Crystal record: Ga6P3As2Sb (P3m1)

The starting structure is that of GaAs (P6_3mc), with 1/2 of the As replaced by P and 1/6 of the As replaced by Sb in one ordered arrangement.

Method
Quantum ESPRESSO relaxed the cell in PBE, with GBRV 1.5 ultrasoft PBE pseudopotentials, cutoffs of 50 Ry for the orbitals and 400 Ry for the density, and Gaussian smearing of 0.02 eV. That geometry also served for the hybrid PBE0 (VASP). A copy was also relaxed with the machine-learned potential PET-OMAD-S.

Computing times, on virtual CPUs of a shared server
Method | k-points | One run
PBE (Quantum ESPRESSO) | 7×7×1 | 3.4 min on 8 CPUs
rSCAN (GPAW) | 7×7×1 | not given
PBE0 (VASP) | 4×4×1 | not given
PET-OMAD-S | n/a | under 1 s on 1 CPU
One run is the wall time to compute the 12-atom cell from scratch, at fixed geometry with those k-points, plus any analysis of its bands, orbitals and charges, which differs between methods.

The PBE0 k-mesh misses a band edge, which was reached by a step of 0.22 eV along the PBE bands. The formation energy's elemental references include orthorhombic P. A review of the runs doubts the band gap from PBE0 (VASP), as the step to a band edge, which was taken from another method's bands, may not hold here.

Structure
The crystal is trigonal (P3m1). Its primitive cell in extended XYZ format, in Å:
12
Lattice="2.0098 -3.481 0 2.0098 3.481 0 0 0 19.9292" pbc="T T T"
P 2.01 1.16 5.984
P 2.01 1.16 12.486
P 2.01 -1.16 15.641
Ga 2.01 -1.16 6.737
Ga 2.01 1.16 3.609
Ga 2.01 -1.16 13.234
Ga 2.01 1.16 10.09
Ga 2.01 -1.16 19.729
Ga 2.01 1.16 16.374
As 2.01 -1.16 9.23
As 2.01 1.16 18.885
Sb 2.01 -1.16 2.484

Stability
At 0 K, PET-OMAD-S finds no imaginary vibration in a supercell of 48 atoms.

Properties
Property | Method and value
Band gap (eV) | PBE gives 0.00, PBE0 gives 0.59
Formation energy (eV/atom) | PBE gives −0.303, PET-OMAD-S gives −0.287
Volume per atom (Å³) | PBE gives 23.24, PET-OMAD-S gives 22.23
Bulk modulus (GPa) | PET-OMAD-S gives 66

It has no band gap in PBE.